Relaxed structures: NbW2S6

In a sheet of NbW2S6, one S atom in 30 (next to 1 Nb and 2 W) was replaced by Cl or Bi. All runs used one cell of 45 atoms, in which the atoms and the in-plane lattice relaxed.

A sheet of NbW2S6, relaxed in r2SCAN:
45
Lattice="6.7749 9.5758 0 -9.8409 6.3837 0 0 0 16.1715" pbc="T T F"
S -5.575 3.893 6.531
S -6.189 7.085 6.531
S 2.426 7.085 6.531
S -6.802 10.277 6.531
S 1.813 10.277 6.531
S 0.638 1.777 6.555
S -2.4 2.849 6.558
S 0.025 4.969 6.555
S -3.013 6.041 6.558
S -0.588 8.161 6.555
S -3.626 9.232 6.558
S 4.988 9.233 6.558
S -1.202 11.353 6.555
S -4.239 12.424 6.558
S -1.815 14.545 6.555
W -1.18 1.428 8.088
W 1.233 3.547 8.088
W -1.793 4.62 8.088
Nb -4.937 5.671 8.088
Nb 3.678 5.671 8.088
W -7.995 6.738 8.088
W 0.62 6.738 8.088
W -2.407 7.812 8.088
Nb -5.55 8.863 8.088
Nb 3.065 8.863 8.088
W 0.007 9.93 8.088
W -3.02 11.004 8.088
Nb 2.451 12.055 8.088
W -0.607 13.122 8.088
W -3.633 14.196 8.088
S 0.638 1.777 9.622
S -2.4 2.849 9.618
S -5.575 3.893 9.645
S 0.025 4.969 9.622
S -3.013 6.041 9.618
S -6.189 7.085 9.645
S 2.426 7.085 9.645
S -0.588 8.161 9.622
S -3.626 9.232 9.618
S 4.988 9.233 9.618
S -6.802 10.277 9.645
S 1.813 10.277 9.645
S -1.202 11.353 9.622
S -4.239 12.424 9.618
S -1.815 14.545 9.622

Cl substituting for S (next to 1 Nb and 2 W) in a sheet of NbW2S6, 1 in 30, relaxed in r2SCAN:
45
Lattice="6.7629 9.5738 0 -9.8291 6.3862 0 0 0 16.1715" pbc="T T F"
S -5.561 3.907 6.542
S -6.181 7.09 6.527
S 2.432 7.077 6.542
Cl -3.62 9.234 6.456
S -6.793 10.276 6.527
S 1.791 10.274 6.541
S 0.63 1.776 6.555
S -2.403 2.844 6.563
S 0.03 4.961 6.553
S -3.003 6.023 6.556
S -0.587 8.151 6.556
S 4.971 9.234 6.563
S -1.204 11.364 6.556
S -4.236 12.445 6.556
S -1.813 14.555 6.553
W -1.188 1.427 8.093
W 1.233 3.542 8.087
W -1.786 4.609 8.088
Nb -4.921 5.697 8.096
Nb 3.69 5.651 8.096
W -7.984 6.745 8.087
W 0.622 6.731 8.089
W -2.397 7.779 8.088
Nb -5.556 8.862 8.088
Nb 3.05 8.862 8.097
W -0.019 9.926 8.095
W -3.024 11.039 8.088
Nb 2.437 12.051 8.097
W -0.607 13.13 8.089
W -3.63 14.21 8.088
S 0.636 1.777 9.622
S -2.399 2.849 9.625
S -5.568 3.905 9.649
S 0.03 4.961 9.624
S -2.992 6.037 9.627
S 2.425 7.075 9.649
S -0.602 8.142 9.627
S -3.627 9.233 9.564
S 4.977 9.231 9.625
S -1.222 11.366 9.627
S -4.221 12.436 9.627
S -1.813 14.555 9.624
S -6.183 7.105 9.653
S -6.79 10.262 9.653
S 1.788 10.273 9.654

Cl substituting for S (next to 1 Nb and 2 W) in a sheet of NbW2S6, 1 in 30, relaxed in PBEsol:
45
Lattice="6.6795 9.4581 0 -9.7087 6.3097 0 0 0 16.1715" pbc="T T F"
S 0.625 1.755 6.547
S -5.492 3.861 6.533
S 0.027 4.901 6.545
S -2.972 5.952 6.546
S -6.102 7.003 6.52
S 2.403 6.991 6.533
S -0.578 8.054 6.546
Cl -3.579 9.122 6.479
S -6.707 10.156 6.52
S 1.776 10.151 6.536
S -1.188 11.227 6.546
S -4.19 12.291 6.546
S -1.793 14.379 6.545
S -2.377 2.809 6.555
S 4.907 9.122 6.555
W -1.175 1.409 8.092
W 1.22 3.5 8.086
W -1.772 4.555 8.087
Nb -4.857 5.625 8.096
Nb 3.647 5.587 8.096
W -7.885 6.664 8.086
W 0.614 6.65 8.088
W -2.372 7.689 8.088
Nb -5.485 8.756 8.087
Nb 3.016 8.751 8.096
W -0.017 9.807 8.095
W -2.989 10.9 8.088
Nb 2.409 11.911 8.096
W -0.601 12.972 8.088
W -3.593 14.034 8.087
S 0.631 1.756 9.63
S -2.372 2.815 9.631
S 0.028 4.902 9.631
S -2.961 5.967 9.635
S -0.593 8.046 9.634
S -3.585 9.121 9.583
S 4.913 9.119 9.631
S -1.205 11.229 9.634
S -4.175 12.282 9.635
S -1.793 14.379 9.631
S -5.5 3.859 9.656
S -6.103 7.018 9.657
S 2.396 6.989 9.656
S -6.703 10.142 9.657
S 1.773 10.151 9.656

Bi substituting for S (next to 1 Nb and 2 W) in a sheet of NbW2S6, 1 in 30, relaxed in r2SCAN:
45
Lattice="6.7331 9.5556 0 -9.7946 6.3804 0 0 0 16.1715" pbc="T T F"
Bi -3.648 9.214 5.846
S 0.639 1.775 6.549
S -2.401 2.839 6.549
S -5.544 3.912 6.546
S -6.111 7.108 6.539
S 2.421 7.055 6.546
S 4.943 9.217 6.549
S -6.716 10.257 6.539
S 1.761 10.253 6.534
S 0.036 4.955 6.553
S -3.013 6.022 6.581
S -0.642 8.157 6.575
S -1.247 11.309 6.575
S -4.241 12.414 6.581
S -1.805 14.535 6.553
W -1.186 1.424 8.081
W 1.241 3.537 8.087
W -1.774 4.593 8.088
Nb 3.68 5.621 8.118
Nb -4.906 5.711 8.118
W -7.944 6.742 8.087
W 0.603 6.724 8.093
W -2.442 7.775 8.144
Nb 3.033 8.851 8.089
W -0.038 9.907 8.111
W -3.061 10.996 8.144
Nb 2.423 12.026 8.089
W -0.622 13.102 8.093
W -3.62 14.2 8.088
Nb -5.431 8.871 8.166
S 0.634 1.774 9.615
S -2.389 2.835 9.626
S -5.549 3.894 9.647
S 0.037 4.946 9.627
S 2.41 7.07 9.647
S 4.953 9.224 9.626
S -1.807 14.542 9.627
S -2.972 5.996 9.655
S -6.166 7.104 9.69
S -0.6 8.133 9.657
S -3.596 9.224 9.681
S -6.768 10.24 9.69
S 1.781 10.257 9.654
S -1.218 11.347 9.657
S -4.213 12.453 9.655

Bi substituting for S (next to 1 Nb and 2 W) in a sheet of NbW2S6, 1 in 30, relaxed in PBEsol:
45
Lattice="6.6418 9.4214 0 -9.6601 6.2896 0 0 0 16.1715" pbc="T T F"
Bi -3.618 9.079 5.839
S 0.636 1.751 6.53
S -2.372 2.799 6.531
S -5.47 3.863 6.532
S 0.034 4.886 6.54
S 2.389 6.949 6.532
S -6.014 7.007 6.518
S 4.872 9.084 6.531
S -6.612 10.117 6.518
S 1.736 10.108 6.535
S -1.78 14.327 6.54
S -2.984 5.963 6.574
S -0.642 8.053 6.569
S -1.235 11.136 6.569
S -4.184 12.209 6.574
W -1.168 1.405 8.069
W 1.233 3.489 8.079
W -1.761 4.53 8.079
Nb 3.636 5.537 8.117
Nb -4.835 5.636 8.117
W -7.826 6.648 8.079
W 0.593 6.633 8.091
Nb 2.998 8.711 8.084
W -0.046 9.766 8.121
Nb 2.39 11.873 8.084
W -0.613 12.912 8.091
W -3.579 13.993 8.079
W -2.408 7.683 8.169
Nb -5.338 8.749 8.163
W -3.012 10.825 8.169
S 0.631 1.75 9.615
S -2.356 2.795 9.627
S 0.033 4.872 9.628
S 4.886 9.095 9.627
S -1.786 14.34 9.628
S -5.475 3.843 9.657
S -2.933 5.914 9.672
S -6.077 7.007 9.699
S 2.377 6.965 9.657
S -0.585 8.012 9.685
S -3.555 9.092 9.733
S -6.67 10.093 9.699
S 1.77 10.115 9.654
S -1.197 11.195 9.685
S -4.155 12.273 9.672
